Magnetic moments of Cr3Re2B (P4132)

The starting structure is that of W3Re2C (P4132), with W replaced by Cr, and C replaced by B.

Method
VASP relaxed the atoms and the lattice in PBE, with PBE PAW potentials (B, Cr_pv, Re), a 520 eV cutoff, Gaussian smearing of 0.1 eV and 4×4×4 k-points along the computed cell's own vectors. The spins are collinear and spin–orbit coupling is left out, so no moment has an orbital part. An atom's moment is the part within a sphere round it, so the atoms' moments needn't add up to the cell's.

Computing times, on virtual CPUs of a shared Intel Xeon server
Method | k-points | Work | Runs | Total CPU time
PBE (VASP) | 4×4×4 | 1 cell of 24 atoms, relaxed | 4 | 4.4 h
A total includes any relaxation, mostly from another method's geometry, and further runs for band edges, spin states, other properties or references, whose cells and meshes can differ.

The PBE formation energy is against the pure elements, each relaxed by the same method, and has no fitted corrections. In a test on known compounds, such values lay typically 0.05 eV per atom from measured enthalpies, and over 0.18 in one case of ten.

Structure
The crystal is cubic, P4132 (No. 213), with a = 6.613 Å. These and the sites are of the conventional cell, and the computed one has 24 atoms.

Element | Site | Position | Spin moment in PBE (μB)
B | 4a | 0.3750, 0.3750, 0.3750 | 0.00
Cr | 12d | 0.1250, 0.1936, 0.4436 | 0.00
Re | 8c | 0.0528, 0.0528, 0.0528 | 0.00

Results
Property | Method and value
Net spin moment of the 24-atom cell | PBE gives 0.00 μB
Formation energy | PBE gives 0.070 eV/atom
Volume | PBE gives 12.05 Å³ per atom

In PBE the state given has no atom with a moment of 0.1 μB or more, and no gap or one of under 0.1 eV. Its spins started with sizes of 3 μB on Cr. The crystal was first relaxed from a start with parallel spins, and two other patterns of signs were then tried at that geometry. Both ended with much the same moments as the first. An order that wasn't tried may lie lower. The relaxation kept the symmetry of the atoms and their starting spins. Any distortions of under 0.02 Å were then averaged out.

As the formation energy is positive, the crystal is unstable against its elements in this method.